Relaxed structures: Nb3Rh

In Nb3Rh, one Nb atom in 24 was replaced by Mg, Sn or Sb. All runs used one cell of 32 atoms, in which the atoms and the lattice relaxed.

Mg substituting for Nb in Nb3Rh (Pm-3n), 1 in 24, relaxed in r2SCAN:
{"group": "I-4m2", "cell": {"a": 10.267, "c": 10.338}, "sites": [["Mg", "2a", 0, 0, 0], ["Nb", "2b", 0, 0, 0.5], ["Nb", "2c", 0, 0.5, 0.25], ["Nb", "2d", 0, 0.5, 0.75], ["Nb", "4e", 0, 0, 0.2582], ["Nb", "4f", 0, 0.5, 0.5002], ["Nb", "16j", 0.1245, 0.2477, 0.1243], ["Nb", "16j", 0.126, 0.2499, 0.6234], ["Rh", "8i", 0, 0.2504, 0.8724], ["Rh", "8i", 0, 0.2516, 0.3751]]}

Mg substituting for Nb in Nb3Rh (Pm-3n), 1 in 24, relaxed in PBEsol:
{"group": "I-4m2", "cell": {"a": 10.192, "c": 10.256}, "sites": [["Mg", "2a", 0, 0, 0], ["Nb", "2b", 0, 0, 0.5], ["Nb", "2c", 0, 0.5, 0.25], ["Nb", "2d", 0, 0.5, 0.75], ["Nb", "4e", 0, 0, 0.2579], ["Nb", "4f", 0, 0.5, 0.5001], ["Nb", "16j", 0.1246, 0.2479, 0.1243], ["Nb", "16j", 0.1259, 0.2498, 0.6235], ["Rh", "8i", 0, 0.2508, 0.8726], ["Rh", "8i", 0, 0.2515, 0.375]]}

Mg substituting for Nb in Nb3Rh (Pm-3n), 1 in 24, relaxed in HSE06:
{"group": "I-4m2", "cell": {"a": 10.22, "c": 10.294}, "sites": [["Mg", "2a", 0, 0, 0], ["Nb", "2b", 0, 0, 0.5], ["Nb", "2c", 0, 0.5, 0.25], ["Nb", "2d", 0, 0.5, 0.75], ["Nb", "4e", 0, 0, 0.2585], ["Nb", "4f", 0, 0.5, 0.5001], ["Nb", "16j", 0.1243, 0.2475, 0.1241], ["Nb", "16j", 0.1262, 0.2501, 0.6234], ["Rh", "8i", 0, 0.2505, 0.872], ["Rh", "8i", 0, 0.2518, 0.3753]]}

Sn substituting for Nb in Nb3Rh (Pm-3n), 1 in 24, relaxed in r2SCAN:
{"group": "I-4m2", "cell": {"a": 10.271, "c": 10.378}, "sites": [["Nb", "2b", 0, 0, 0.5], ["Nb", "2c", 0, 0.5, 0.25], ["Nb", "2d", 0, 0.5, 0.75], ["Nb", "4e", 0, 0, 0.2617], ["Nb", "4f", 0, 0.5, 0.0002], ["Nb", "16j", 0.1249, 0.249, 0.1249], ["Nb", "16j", 0.1261, 0.2499, 0.6237], ["Rh", "8i", 0, 0.2511, 0.3758], ["Rh", "8i", 0, 0.2531, 0.8733], ["Sn", "2a", 0, 0, 0]]}

Sn substituting for Nb in Nb3Rh (Pm-3n), 1 in 24, relaxed in PBEsol:
{"group": "I-4m2", "cell": {"a": 10.196, "c": 10.295}, "sites": [["Nb", "2b", 0, 0, 0.5], ["Nb", "2c", 0, 0.5, 0.25], ["Nb", "2d", 0, 0.5, 0.75], ["Nb", "4e", 0, 0, 0.2613], ["Nb", "4f", 0, 0.5, 0.0002], ["Nb", "16j", 0.125, 0.249, 0.125], ["Nb", "16j", 0.1259, 0.2497, 0.6238], ["Rh", "8i", 0, 0.2513, 0.3758], ["Rh", "8i", 0, 0.2535, 0.8734], ["Sn", "2a", 0, 0, 0]]}

Sn substituting for Nb in Nb3Rh (Pm-3n), 1 in 24, relaxed in HSE06:
{"group": "I-4m2", "cell": {"a": 10.221, "c": 10.336}, "sites": [["Nb", "2b", 0, 0, 0.5], ["Nb", "2c", 0, 0.5, 0.25], ["Nb", "2d", 0, 0.5, 0.75], ["Nb", "4e", 0, 0, 0.2621], ["Nb", "4f", 0, 0.5, 0.0002], ["Nb", "16j", 0.1248, 0.2489, 0.1248], ["Nb", "16j", 0.1263, 0.25, 0.6236], ["Rh", "8i", 0, 0.2509, 0.3758], ["Rh", "8i", 0, 0.2528, 0.8732], ["Sn", "2a", 0, 0, 0]]}

Sb substituting for Nb in Nb3Rh (Pm-3n), 1 in 24, relaxed in r2SCAN:
{"group": "I-4m2", "cell": {"a": 10.279, "c": 10.362}, "sites": [["Nb", "2b", 0, 0, 0.5], ["Nb", "2c", 0, 0.5, 0.25], ["Nb", "2d", 0, 0.5, 0.75], ["Nb", "4e", 0, 0, 0.2605], ["Nb", "4f", 0, 0.5, 0.0006], ["Nb", "16j", 0.1253, 0.2495, 0.1249], ["Nb", "16j", 0.1259, 0.2494, 0.6243], ["Rh", "8i", 0, 0.2508, 0.3759], ["Rh", "8i", 0, 0.2548, 0.8742], ["Sb", "2a", 0, 0, 0]]}

Sb substituting for Nb in Nb3Rh (Pm-3n), 1 in 24, relaxed in PBEsol:
{"group": "I-4m2", "cell": {"a": 10.203, "c": 10.28}, "sites": [["Nb", "2b", 0, 0, 0.5], ["Nb", "2c", 0, 0.5, 0.25], ["Nb", "2d", 0, 0.5, 0.75], ["Nb", "4e", 0, 0, 0.2601], ["Nb", "4f", 0, 0.5, 0.0006], ["Nb", "16j", 0.1253, 0.2495, 0.125], ["Nb", "16j", 0.1257, 0.2493, 0.6244], ["Rh", "8i", 0, 0.2511, 0.3759], ["Rh", "8i", 0, 0.2549, 0.8743], ["Sb", "2a", 0, 0, 0]]}

Sb substituting for Nb in Nb3Rh (Pm-3n), 1 in 24, relaxed in HSE06:
{"group": "I-4m2", "cell": {"a": 10.229, "c": 10.317}, "sites": [["Nb", "2b", 0, 0, 0.5], ["Nb", "2c", 0, 0.5, 0.25], ["Nb", "2d", 0, 0.5, 0.75], ["Nb", "4e", 0, 0, 0.2609], ["Nb", "4f", 0, 0.5, 0.0006], ["Nb", "16j", 0.1252, 0.2495, 0.1248], ["Nb", "16j", 0.126, 0.2496, 0.6241], ["Rh", "8i", 0, 0.2504, 0.3758], ["Rh", "8i", 0, 0.2545, 0.8744], ["Sb", "2a", 0, 0, 0]]}

Sb substituting for Nb in Nb3Rh (Pm-3n), 1 in 24, relaxed in HSE03:
{"group": "I-4m2", "cell": {"a": 10.236, "c": 10.323}, "sites": [["Nb", "2b", 0, 0, 0.5], ["Nb", "2c", 0, 0.5, 0.25], ["Nb", "2d", 0, 0.5, 0.75], ["Nb", "4e", 0, 0, 0.2608], ["Nb", "4f", 0, 0.5, 0.0006], ["Nb", "16j", 0.1252, 0.2496, 0.1248], ["Nb", "16j", 0.126, 0.2495, 0.6242], ["Rh", "8i", 0, 0.2505, 0.3758], ["Rh", "8i", 0, 0.2547, 0.8744], ["Sb", "2a", 0, 0, 0]]}
